Relaxed structures: Zn2STe

One point defect at a time was put into Zn2STe: S vacancy; Zn vacancy (next to 3 S and 1 Te); S-on-Te antisite. The perfect cell has 28 atoms. Its lattice was held, and the atoms relaxed.

A neutral S vacancy in Zn2STe (R3m), 28-atom cell, relaxed in r2SCAN (VASP):
27
Lattice="6.111 -1.1761 -6.6599 2.037 -5.8803 6.6599 -4.074 -4.7043 -6.6599" pbc="T T T"
S 1.954 -5.816 -10.756
Zn 1.994 -5.894 -8.378
Te 4.081 -7.117 -7.497
Te 2.094 -3.501 -7.426
Te -0.022 -7.057 -7.231
Zn 2.119 -10.439 -5.004
Zn 4.049 -7.093 -4.877
Zn 5.519 -3.197 -4.946
Zn -2.044 -3.601 -4.845
Zn 1.967 -3.583 -4.786
Zn -0.33 -7.227 -4.444
S 2.076 -8.224 -4.162
S -0.032 -4.666 -4.105
S 3.984 -4.712 -4.104
Zn -1.665 -8.036 -2.496
Zn 2.083 -8.273 -1.848
Zn 6.156 -8.175 -1.818
Zn -0.036 -4.673 -1.784
Zn 2.146 -1.142 -1.807
Zn 4.158 -4.648 -1.745
Te 6.366 -5.739 -1.043
Te -0.018 -9.36 -0.834
Te 2.072 -5.874 -0.811
Te 0.056 -2.316 -0.761
Zn 2.065 -6.545 1.682
S -0.022 -7.145 2.506
S 4.161 -7.107 2.499

A neutral Zn vacancy (next to 3 S and 1 Te) in Zn2STe (R3m), 28-atom cell, relaxed in r2SCAN (VASP):
{"group": "R3", "cell": {"a": 10.779, "c": 19.98}, "sites": [["S", "3a", 0, 0, 0.4095], ["S", "9b", 0.0508, 0.7958, 0.0755], ["S", "9b", 0.1377, 0.431, 0.4096], ["Te", "3a", 0, 0, 0.924], ["Te", "9b", 0.0521, 0.812, 0.5798], ["Te", "9b", 0.1437, 0.43, 0.9115], ["Zn", "3a", 0, 0, 0.5242], ["Zn", "9b", 0.0368, 0.8005, 0.714], ["Zn", "9b", 0.0487, 0.8065, 0.1877], ["Zn", "9b", 0.1472, 0.4285, 0.0467], ["Zn", "9b", 0.1511, 0.442, 0.5245]]}

A neutral Zn vacancy (next to 3 S and 1 Te) in Zn2STe (R3m), 28-atom cell, relaxed in PBEsol (VASP):
{"group": "R3", "cell": {"a": 10.706, "c": 19.858}, "sites": [["S", "3a", 0, 0, 0.3052], ["S", "9b", 0.0398, 0.2355, 0.9713], ["S", "9b", 0.1313, 0.7168, 0.3064], ["Te", "3a", 0, 0, 0.788], ["Te", "9b", 0.0468, 0.2365, 0.4692], ["Te", "9b", 0.1452, 0.7189, 0.801], ["Zn", "3a", 0, 0, 0.1903], ["Zn", "9b", 0.0422, 0.2234, 0.8561], ["Zn", "9b", 0.0519, 0.2382, 0.3342], ["Zn", "9b", 0.134, 0.7034, 0.6667], ["Zn", "9b", 0.1395, 0.7152, 0.1938]]}

A neutral S-on-Te antisite in Zn2STe (R3m), 28-atom cell, relaxed in r2SCAN (VASP):
{"group": "R3", "cell": {"a": 10.779, "c": 19.98}, "sites": [["S", "3a", 0, 0, 0.0545], ["S", "3a", 0, 0, 0.5533], ["S", "9b", 0.0479, 0.8124, 0.2176], ["S", "9b", 0.1458, 0.4328, 0.556], ["Te", "9b", 0.0512, 0.8086, 0.7206], ["Te", "9b", 0.1431, 0.4236, 0.0548], ["Zn", "3a", 0, 0, 0.1771], ["Zn", "3a", 0, 0, 0.6698], ["Zn", "9b", 0.0461, 0.8093, 0.8531], ["Zn", "9b", 0.0526, 0.8142, 0.3348], ["Zn", "9b", 0.1407, 0.4282, 0.1875], ["Zn", "9b", 0.1591, 0.4498, 0.6739]]}

A neutral S-on-Te antisite in Zn2STe (R3m), 28-atom cell, relaxed in PBEsol (VASP):
{"group": "R3", "cell": {"a": 10.706, "c": 19.858}, "sites": [["S", "3a", 0, 0, 0.0183], ["S", "3a", 0, 0, 0.5167], ["S", "9b", 0.0462, 0.2339, 0.6822], ["S", "9b", 0.1456, 0.7145, 0.0207], ["Te", "9b", 0.053, 0.243, 0.1831], ["Te", "9b", 0.142, 0.718, 0.5174], ["Zn", "3a", 0, 0, 0.3945], ["Zn", "3a", 0, 0, 0.9017], ["Zn", "9b", 0.0424, 0.2166, 0.5642], ["Zn", "9b", 0.0456, 0.2385, 0.0502], ["Zn", "9b", 0.1426, 0.7127, 0.3849], ["Zn", "9b", 0.1477, 0.7194, 0.9035]]}
